Relaxed structures: Ba2VO4

In Ba2VO4, a fraction x of the Ba atoms was replaced by Pb. Every composition used one cell of 14 atoms with 4 of these sites, and the atoms and the lattice relaxed.

Ba3PbV2O8 (Amm2), spin-polarized, relaxed in PBEsol:
{"group": "Amm2", "cell": {"a": 5.483, "b": 5.484, "c": 13.235}, "sites": [["Ba", "2a", 0, 0, 0.3526], ["Ba", "2b", 0.5, 0, 0.1463], ["Ba", "2b", 0.5, 0, 0.853], ["O", "2a", 0, 0, 0.1485], ["O", "2a", 0, 0, 0.8553], ["O", "2b", 0.5, 0, 0.3531], ["O", "2b", 0.5, 0, 0.6491], ["O", "8f", 0.2484, 0.2482, 0.5015], ["Pb", "2a", 0, 0, 0.6358], ["V", "2a", 0, 0, 0.9999], ["V", "2b", 0.5, 0, 0.5006]]}

BaPbVO4 (Cmcm), spin-polarized, unstable to distortion according to a learned potential, relaxed in PBEsol:
{"group": "Cmcm", "cell": {"a": 5.432, "b": 13.154, "c": 5.434}, "sites": [["Ba", "4c", 0, 0.3985, 0.25], ["O", "4c", 0, 0.0979, 0.75], ["O", "4c", 0, 0.3981, 0.75], ["O", "8d", 0.25, 0.25, 0], ["Pb", "4c", 0, 0.1044, 0.25], ["V", "4c", 0, 0.2498, 0.75]]}

BaPb3V2O8 (Amm2), spin-polarized, unstable to distortion according to a learned potential, relaxed in PBEsol:
{"group": "Amm2", "cell": {"a": 5.393, "b": 5.395, "c": 13.102}, "sites": [["Ba", "2a", 0, 0, 0.3489], ["O", "2a", 0, 0, 0.1498], ["O", "2a", 0, 0, 0.8491], ["O", "2b", 0.5, 0, 0.3517], ["O", "2b", 0.5, 0, 0.6553], ["O", "8f", 0.2509, 0.2494, 0.0021], ["Pb", "2a", 0, 0, 0.6464], ["Pb", "2b", 0.5, 0, 0.1427], ["Pb", "2b", 0.5, 0, 0.847], ["V", "2a", 0, 0, 0.0006], ["V", "2b", 0.5, 0, 0.4999]]}
